Relaxed structures: Mg3ZnO4

Biaxial strain was applied to Mg3ZnO4 in the (001) plane. Positive strain is tensile. Indices refer to the conventional cell of the ordered crystal (Cmmm). On the cubic axes of the simpler crystal in which Mg and Zn aren't told apart, (001) is of the type {110}. The atoms and the rest of the lattice relaxed, so that the only stress is the imposed one.

Mg3ZnO4 (Cmmm), -1% biaxial strain in the (001) plane, relaxed in PBEsol (VASP):
{"group": "Cmmm", "cell": {"a": 5.911, "b": 8.366, "c": 3.009}, "sites": [["Mg", "2a", 0, 0, 0], ["Mg", "4f", 0.25, 0.25, 0.5], ["O", "4h", 0.2446, 0, 0.5], ["O", "4i", 0, 0.2473, 0], ["Zn", "2b", 0, 0.5, 0]]}

Mg3ZnO4 (Cmmm), -2% biaxial strain in the (001) plane, relaxed in PBEsol (VASP):
{"group": "Cmmm", "cell": {"a": 5.851, "b": 8.281, "c": 3.027}, "sites": [["Mg", "2a", 0, 0, 0], ["Mg", "4f", 0.25, 0.25, 0.5], ["O", "4h", 0.2444, 0, 0.5], ["O", "4i", 0, 0.2475, 0], ["Zn", "2b", 0, 0.5, 0]]}

Mg3ZnO4 (Cmmm), -3% biaxial strain in the (001) plane, relaxed in PBEsol (VASP):
{"group": "Cmmm", "cell": {"a": 5.791, "b": 8.197, "c": 3.046}, "sites": [["Mg", "2a", 0, 0, 0], ["Mg", "4f", 0.25, 0.25, 0.5], ["O", "4h", 0.244, 0, 0.5], ["O", "4i", 0, 0.2477, 0], ["Zn", "2b", 0, 0.5, 0]]}

Mg3ZnO4 (Cmmm), -3% biaxial strain in the (001) plane, other dimensions held, relaxed in PBEsol (VASP):
{"group": "Cmmm", "cell": {"a": 5.791, "b": 8.197, "c": 2.992}, "sites": [["Mg", "2a", 0, 0, 0], ["Mg", "4f", 0.25, 0.25, 0.5], ["O", "4h", 0.2441, 0, 0.5], ["O", "4i", 0, 0.2473, 0], ["Zn", "2b", 0, 0.5, 0]]}
